Relaxed structures: Ti2Pd3Ag

One point defect at a time was put into Ti2Pd3Ag: Ti-on-Pd antisite (next to 4 Pd and 8 Ti); Pd vacancy (next to 4 Ag, 4 Pd and 4 Ti); He interstitial. The perfect cell has 24 atoms. Its lattice was held, and the atoms relaxed.

A neutral Ti-on-Pd antisite (next to 4 Pd and 8 Ti) in Ti2Pd3Ag (P4/mmm), 24-atom cell, relaxed in PBEsol:
{"group": "I4/mmm", "cell": {"a": 5.661, "c": 22.78}, "sites": [["Ag", "8f", 0.25, 0.25, 0.25], ["Pd", "2a", 0, 0, 0], ["Pd", "4c", 0, 0.5, 0], ["Pd", "4e", 0, 0, 0.1618], ["Pd", "4e", 0, 0, 0.34], ["Pd", "8g", 0, 0.5, 0.1612], ["Ti", "2b", 0, 0, 0.5], ["Ti", "16m", 0.2484, 0.2484, 0.0842]]}

A neutral Pd vacancy (next to 4 Ag, 4 Pd and 4 Ti) in Ti2Pd3Ag (P4/mmm), 24-atom cell, relaxed in PBEsol:
{"group": "I4mm", "cell": {"a": 5.661, "c": 22.78}, "sites": [["Ag", "8c", 0.2468, 0.2468, 0.4983], ["Pd", "2a", 0, 0, 0.0883], ["Pd", "2a", 0, 0, 0.2539], ["Pd", "2a", 0, 0, 0.5887], ["Pd", "2a", 0, 0, 0.7514], ["Pd", "2a", 0, 0, 0.9122], ["Pd", "4b", 0, 0.5, 0.0884], ["Pd", "4b", 0, 0.5, 0.2493], ["Pd", "4b", 0, 0.5, 0.4103], ["Ti", "8c", 0.249, 0.249, 0.8344], ["Ti", "8c", 0.2496, 0.2496, 0.167]]}

A neutral He interstitial in Ti2Pd3Ag (P4/mmm), 24-atom cell, relaxed in PBEsol:
{"group": "I4/mmm", "cell": {"a": 5.661, "c": 22.78}, "sites": [["Ag", "8h", 0.2347, 0.2347, 0], ["He", "2b", 0, 0, 0.5], ["Pd", "4d", 0, 0.5, 0.25], ["Pd", "4e", 0, 0, 0.092], ["Pd", "4e", 0, 0, 0.2501], ["Pd", "4e", 0, 0, 0.4057], ["Pd", "8g", 0, 0.5, 0.0897], ["Ti", "16m", 0.2492, 0.2492, 0.1681]]}
